Relaxed structures: PdAs2O6

Biaxial strain was applied to PdAs2O6 in the (10-10) plane. Positive strain is tensile. Indices refer to the conventional cell of the ordered crystal (P-31m). The atoms and the rest of the lattice relaxed, so that the only stress is the imposed one.

PdAs2O6 (P-31m), -1% biaxial strain in the (10-10) plane, relaxed in r2SCAN (VASP):
{"group": "C2/m", "cell": {"a": 4.806, "b": 8.479, "c": 4.606, "beta": 90.0}, "sites": [["As", "4h", 0, 0.3339, 0.5], ["O", "4i", 0.1334, 0.5, 0.7176], ["O", "8j", 0.1844, 0.1851, 0.7191], ["Pd", "2a", 0, 0, 0]]}

PdAs2O6 (P-31m), -1% biaxial strain in the (10-10) plane, relaxed in PBEsol (Quantum ESPRESSO):
{"group": "C2/m", "cell": {"a": 4.855, "b": 8.568, "c": 4.556, "beta": 90.0}, "sites": [["As", "4h", 0, 0.334, 0.5], ["O", "4i", 0.1361, 0.5, 0.7238], ["O", "8j", 0.1826, 0.1835, 0.7252], ["Pd", "2a", 0, 0, 0]]}

PdAs2O6 (P-31m), -0.5% biaxial strain in the (10-10) plane, relaxed in r2SCAN (VASP):
{"group": "C2/m", "cell": {"a": 4.83, "b": 8.443, "c": 4.629, "beta": 90.0}, "sites": [["As", "4h", 0, 0.3336, 0.5], ["O", "4i", 0.1323, 0.5, 0.7173], ["O", "8j", 0.1844, 0.1848, 0.718], ["Pd", "2a", 0, 0, 0]]}

PdAs2O6 (P-31m), -0.5% biaxial strain in the (10-10) plane, relaxed in PBEsol (Quantum ESPRESSO):
{"group": "C2/m", "cell": {"a": 4.879, "b": 8.53, "c": 4.579, "beta": 90.0}, "sites": [["As", "4h", 0, 0.3336, 0.5], ["O", "4i", 0.1352, 0.5, 0.7235], ["O", "8j", 0.1828, 0.1832, 0.7242], ["Pd", "2a", 0, 0, 0]]}

PdAs2O6 (P-31m), +0.5% biaxial strain in the (10-10) plane, relaxed in r2SCAN (VASP):
{"group": "C2/m", "cell": {"a": 4.878, "b": 8.374, "c": 4.676, "beta": 90.0}, "sites": [["As", "4h", 0, 0.333, 0.5], ["O", "4i", 0.13, 0.5, 0.2834], ["O", "8j", 0.1844, 0.1841, 0.2841], ["Pd", "2a", 0, 0, 0]]}

PdAs2O6 (P-31m), +0.5% biaxial strain in the (10-10) plane, relaxed in PBEsol (Quantum ESPRESSO):
{"group": "C2/m", "cell": {"a": 4.928, "b": 8.458, "c": 4.625, "beta": 90.0}, "sites": [["As", "4h", 0, 0.333, 0.5], ["O", "4i", 0.1332, 0.5, 0.2772], ["O", "8j", 0.183, 0.1826, 0.2779], ["Pd", "2a", 0, 0, 0]]}

PdAs2O6 (P-31m), +1% biaxial strain in the (10-10) plane, relaxed in r2SCAN (VASP):
{"group": "C2/m", "cell": {"a": 4.903, "b": 8.341, "c": 4.699, "beta": 90.0}, "sites": [["As", "4h", 0, 0.3327, 0.5], ["O", "4i", 0.1289, 0.5, 0.2837], ["O", "8j", 0.1844, 0.1837, 0.2852], ["Pd", "2a", 0, 0, 0]]}

PdAs2O6 (P-31m), +1% biaxial strain in the (10-10) plane, relaxed in PBEsol (Quantum ESPRESSO):
{"group": "C2/m", "cell": {"a": 4.953, "b": 8.423, "c": 4.648, "beta": 90.0}, "sites": [["As", "4h", 0, 0.3327, 0.5], ["O", "4i", 0.1321, 0.5, 0.2775], ["O", "8j", 0.183, 0.1822, 0.279], ["Pd", "2a", 0, 0, 0]]}

PdAs2O6 (P-31m), +1% biaxial strain in the (10-10) plane, other dimensions held, relaxed in r2SCAN (VASP):
{"group": "C2/m", "cell": {"a": 4.903, "b": 8.408, "c": 4.699, "beta": 90.0}, "sites": [["As", "4h", 0, 0.333, 0.5], ["O", "4i", 0.1295, 0.5, 0.2844], ["O", "8j", 0.1845, 0.1842, 0.2852], ["Pd", "2a", 0, 0, 0]]}

PdAs2O6 (P-31m), +1% biaxial strain in the (10-10) plane, other dimensions held, relaxed in PBEsol (Quantum ESPRESSO):
{"group": "C2/m", "cell": {"a": 4.953, "b": 8.494, "c": 4.648, "beta": 90.0}, "sites": [["As", "4h", 0, 0.333, 0.5], ["O", "4i", 0.1328, 0.5, 0.2783], ["O", "8j", 0.1831, 0.1827, 0.279], ["Pd", "2a", 0, 0, 0]]}
